Trigonal Sc3In2Al2N7 from first principles

The starting structure is that of ScN (Fm-3m), with 2/7 of the Sc replaced by Al and 2/7 of the Sc replaced by In in one ordered arrangement.

Method
The geometry is from r2SCAN (our DFT code, 500 eV cutoff) under symmetry constraints. Values from PBEsol (our DFT code), the machine-learned potential PET-OMat-S and the hybrid HSE06 (our DFT code) follow a separate relaxation.

Computing times, on virtual CPUs of a shared AMD EPYC server
Method | k-points | One run
r2SCAN (our DFT code) | 9×9×9 | 2.5 min on 1 CPU
r2SCAN (VASP) | 9×9×9 | not given
PBEsol (our DFT code) | 9×9×9 | 1.7 min on 1 CPU
r2SCAN+SOC (our DFT code) | 9×9×9 | 1.8 min on 4 CPUs
SCAN+rVV10 (VASP) | 9×9×9 | not given
DD-PBE0+SOC (our DFT code) | 5×5×5 | 2.6 min on 8 CPUs
HSE06 (our DFT code) | 4×4×4 | 50 s on 2 CPUs
PET-OMat-S | n/a | under 1 s on 1 CPU
One run is the wall time to compute the 14-atom cell from scratch, at fixed geometry with those k-points, plus any analysis of its bands, orbitals and charges, which differs between methods. One run of DD-PBE0+SOC (our DFT code) leaves out the run for its permittivity. Semilocal runs correct the energies, forces and stresses of HSE06 (our DFT code) for a coarse k-mesh, and a single run's time leaves them out.

Structure
Trigonal, R3m (No. 160, hexagonal axes), with a = 3.132 Å, c = 53.585 Å
N 3a (0, 0, 0.3611), 3a (0, 0, 0.0697), 3a (0, 0, 0.7852), 3a (0, 0, 0.5006), 3a (0, 0, 0.2088), 3a (0, 0, 0.9279), 3a (0, 0, 0.6463)
Al 3a (0, 0, 0.7155), 3a (0, 0, 0.8550)
Sc 3a (0, 0, 0.0034), 3a (0, 0, 0.4275), 3a (0, 0, 0.1430)
In 3a (0, 0, 0.5689), 3a (0, 0, 0.2871)

Sc has 6 N at 2.21 to 2.23 Å; Al has 6 N at 2.12 to 2.13 Å; In has 6 N at 2.27 to 2.31 Å.

Properties
Property | Method and value
Formation energy (eV/atom) | r2SCAN gives −1.236, PBEsol gives −1.139, PET-OMat-S gives −1.043, HSE06 gives −1.108
Mean static permittivity | PBEsol gives 35.2
Bulk modulus (GPa) | PBEsol gives 213, PET-OMat-S gives 193
Mean electronic permittivity | PBEsol gives 8.86
Shear modulus (GPa) | PBEsol gives 133, PET-OMat-S gives 118

Stability
At 0 K, PBEsol finds no imaginary vibration at the zone centre.